Computed properties of In4TeS3 (P21)

This crystal was modelled from InS (Pnnm) by replacing 25% of the S by Te in an ordered pattern, then rearranging the Te and S atoms into a pattern of space group P1.

Structure relaxed by r2SCAN in the program VASP. Also run on that structure: the hybrid HSE06 (VASP). Relaxed separately: PBEsol (GPAW) and the machine-learned potential PET-MAD-S 1.6.

Computing times, on virtual CPUs of a shared Intel Xeon server
Method | k-points | One run
r2SCAN (VASP) | 4×4×2 | not given
r2SCAN (GPAW) | 4×4×2 | 24 min on 8 CPUs
PBEsol (GPAW) | 4×4×2 | 3.2 min on 6 CPUs
TASK (GPAW) | 4×4×2 | 15 min on 8 CPUs
B3LYP (VASP) | 2×2×1 | not given
HSE06 (VASP) | 2×2×1 | not given
PET-MAD-S 1.6 | n/a | under 1 s on 1 CPU
One run is the wall time to compute the 16-atom cell from scratch, at fixed geometry with those k-points, plus any analysis of its bands, orbitals and charges, which differs between methods.

Spin-orbit coupling is left out of the properties listed below, though the crystal holds Te. The formation energy's elemental references include the S8 molecule.

The crystal is monoclinic, P21 (No. 4), with a = 6.384 Å, b = 10.892 Å, c = 6.443 Å, β = 100.8°. Its sites are Te 2a (0.013, 0.8532, 0.230); S 2a (0.466, 0.3402, 0.295), 2a (0.523, 0.6566, 0.209), 2a (0.970, 0.1589, 0.279); In 2a (0.066, 0.3781, 0.217), 2a (0.534, 0.3801, 0.693), 2a (0.564, 0.1237, 0.194), 2a (0.074, 0.1094, 0.679).

Property | r2SCAN | HSE06 | PBEsol | PET-MAD-S 1.6
Band gap (eV) | 1.49 | 1.85 | 0.64 | n/a
Formation energy (eV/atom) | −0.600 | n/a | −0.448 | −0.613
Volume per atom (Å³) | 27.50 | n/a | 25.22 | 27.10
Bulk modulus (GPa) | n/a | n/a | n/a | 26
Harmonic-mean electron mass (m_e) | 0.439 | n/a | 0.225 | n/a
Harmonic-mean hole mass (m_e) | 0.70 | n/a | 0.37 | n/a

In r2SCAN the gap is indirect; the valence edge is mainly S p and Te p; the conduction edge is mainly In s and S p.

At 0 K, PET-MAD-S 1.6 finds no imaginary vibration in a supercell of 64 atoms. In r2SCAN another ordering, of space group C2/m, lies 4 meV/atom lower.